Relaxed structures: In4NPAs2

In In4NPAs2, a fraction x of the As atoms was replaced by Sb. Every composition used one cell of 8 atoms with 2 of these sites, and the atoms and the lattice relaxed.

In4NPAs2 (I-4), relaxed in PBEsol+D3(BJ) (VASP):
{"group": "I-4", "cell": {"a": 5.727, "c": 11.243}, "sites": [["As", "2a", 0, 0, 0], ["As", "2d", 0, 0.5, 0.75], ["In", "8g", 0.2109, 0.2223, 0.3853], ["N", "2b", 0, 0, 0.5], ["P", "2c", 0, 0.5, 0.25]]}

In4NPAs2 (I-4), relaxed in SG4 (VASP):
{"group": "I-4", "cell": {"a": 5.773, "c": 11.321}, "sites": [["As", "2a", 0, 0, 0], ["As", "2d", 0, 0.5, 0.75], ["In", "8g", 0.2104, 0.222, 0.3853], ["N", "2b", 0, 0, 0.5], ["P", "2c", 0, 0.5, 0.25]]}

In4NPAs2 (I-4), relaxed in r2SCAN+D4 (our DFT code):
{"group": "I-4", "cell": {"a": 5.777, "c": 11.367}, "sites": [["As", "2a", 0, 0, 0], ["As", "2d", 0, 0.5, 0.75], ["In", "8g", 0.2115, 0.2221, 0.3853], ["N", "2b", 0, 0, 0.5], ["P", "2c", 0, 0.5, 0.25]]}

In4NPAs2 (I-4), relaxed in r2SCAN50 (our DFT code):
{"group": "I-4", "cell": {"a": 5.716, "c": 11.271}, "sites": [["As", "2a", 0, 0, 0], ["As", "2d", 0, 0.5, 0.75], ["In", "8g", 0.2116, 0.2215, 0.3854], ["N", "2b", 0, 0, 0.5], ["P", "2c", 0, 0.5, 0.25]]}

In4NPAs2 (I-4), relaxed in HSE06 (VASP):
{"group": "I-4", "cell": {"a": 5.77, "c": 11.414}, "sites": [["As", "2a", 0, 0, 0], ["As", "2d", 0, 0.5, 0.75], ["In", "8g", 0.2116, 0.2221, 0.385], ["N", "2b", 0, 0, 0.5], ["P", "2c", 0, 0.5, 0.25]]}

In4NPAs2 (I-4), relaxed in LDA (CP2K):
{"group": "I-4", "cell": {"a": 5.739, "c": 11.291}, "sites": [["As", "2a", 0, 0, 0], ["As", "2d", 0, 0.5, 0.75], ["In", "8g", 0.2114, 0.2223, 0.3851], ["N", "2b", 0, 0, 0.5], ["P", "2c", 0, 0.5, 0.25]]}

In4NPSbAs (I-4), relaxed in PBEsol (our DFT code):
{"group": "I-4", "cell": {"a": 5.904, "c": 11.416}, "sites": [["As", "2d", 0, 0.5, 0.75], ["In", "8g", 0.2005, 0.2121, 0.3814], ["N", "2b", 0, 0, 0.5], ["P", "2c", 0, 0.5, 0.25], ["Sb", "2a", 0, 0, 0]]}

In4NPSbAs (I-4), relaxed in PBEsol+D3(BJ) (VASP):
{"group": "I-4", "cell": {"a": 5.852, "c": 11.299}, "sites": [["As", "2d", 0, 0.5, 0.75], ["In", "8g", 0.2004, 0.2123, 0.3812], ["N", "2b", 0, 0, 0.5], ["P", "2c", 0, 0.5, 0.25], ["Sb", "2a", 0, 0, 0]]}

In4NPSbAs (I-4), relaxed in SG4 (VASP):
{"group": "I-4", "cell": {"a": 5.902, "c": 11.372}, "sites": [["As", "2d", 0, 0.5, 0.75], ["In", "8g", 0.1998, 0.212, 0.3813], ["N", "2b", 0, 0, 0.5], ["P", "2c", 0, 0.5, 0.25], ["Sb", "2a", 0, 0, 0]]}

In4NPSbAs (I-4), relaxed in r2SCAN+D4 (our DFT code):
{"group": "I-4", "cell": {"a": 5.904, "c": 11.461}, "sites": [["As", "2d", 0, 0.5, 0.75], ["In", "8g", 0.201, 0.2121, 0.3814], ["N", "2b", 0, 0, 0.5], ["P", "2c", 0, 0.5, 0.25], ["Sb", "2a", 0, 0, 0]]}

In4NPSbAs (I-4), relaxed in r2SCAN50 (our DFT code):
{"group": "I-4", "cell": {"a": 5.841, "c": 11.355}, "sites": [["As", "2d", 0, 0.5, 0.75], ["In", "8g", 0.2015, 0.212, 0.3817], ["N", "2b", 0, 0, 0.5], ["P", "2c", 0, 0.5, 0.25], ["Sb", "2a", 0, 0, 0]]}

In4NPSbAs (I-4), relaxed in HSE06 (VASP):
{"group": "I-4", "cell": {"a": 5.899, "c": 11.482}, "sites": [["As", "2d", 0, 0.5, 0.75], ["In", "8g", 0.2014, 0.2125, 0.3813], ["N", "2b", 0, 0, 0.5], ["P", "2c", 0, 0.5, 0.25], ["Sb", "2a", 0, 0, 0]]}

In4NPSbAs (I-4), relaxed in LDA (CP2K):
{"group": "I-4", "cell": {"a": 5.859, "c": 11.375}, "sites": [["As", "2d", 0, 0.5, 0.75], ["In", "8g", 0.2012, 0.2125, 0.3812], ["N", "2b", 0, 0, 0.5], ["P", "2c", 0, 0.5, 0.25], ["Sb", "2a", 0, 0, 0]]}

In4NPSb2 (I-4), relaxed in PBEsol (our DFT code):
{"group": "I-4", "cell": {"a": 6.011, "c": 11.601}, "sites": [["In", "8g", 0.1878, 0.2221, 0.3855], ["N", "2b", 0, 0, 0.5], ["P", "2c", 0, 0.5, 0.25], ["Sb", "2a", 0, 0, 0], ["Sb", "2d", 0, 0.5, 0.75]]}

In4NPSb2 (I-4), relaxed in SG4 (VASP):
{"group": "I-4", "cell": {"a": 6.008, "c": 11.553}, "sites": [["In", "8g", 0.1868, 0.2223, 0.3855], ["N", "2b", 0, 0, 0.5], ["P", "2c", 0, 0.5, 0.25], ["Sb", "2a", 0, 0, 0], ["Sb", "2d", 0, 0.5, 0.75]]}

In4NPSb2 (I-4), relaxed in r2SCAN50 (our DFT code):
{"group": "I-4", "cell": {"a": 5.934, "c": 11.562}, "sites": [["In", "8g", 0.1892, 0.2214, 0.3854], ["N", "2b", 0, 0, 0.5], ["P", "2c", 0, 0.5, 0.25], ["Sb", "2a", 0, 0, 0], ["Sb", "2d", 0, 0.5, 0.75]]}

In4NPSb2 (I-4), relaxed in HSE06 (VASP):
{"group": "I-4", "cell": {"a": 6.005, "c": 11.677}, "sites": [["In", "8g", 0.1888, 0.222, 0.3852], ["N", "2b", 0, 0, 0.5], ["P", "2c", 0, 0.5, 0.25], ["Sb", "2a", 0, 0, 0], ["Sb", "2d", 0, 0.5, 0.75]]}

In4NPSb2 (I-4), relaxed in LDA (CP2K):
{"group": "I-4", "cell": {"a": 5.962, "c": 11.559}, "sites": [["In", "8g", 0.189, 0.2222, 0.3852], ["N", "2b", 0, 0, 0.5], ["P", "2c", 0, 0.5, 0.25], ["Sb", "2a", 0, 0, 0], ["Sb", "2d", 0, 0.5, 0.75]]}
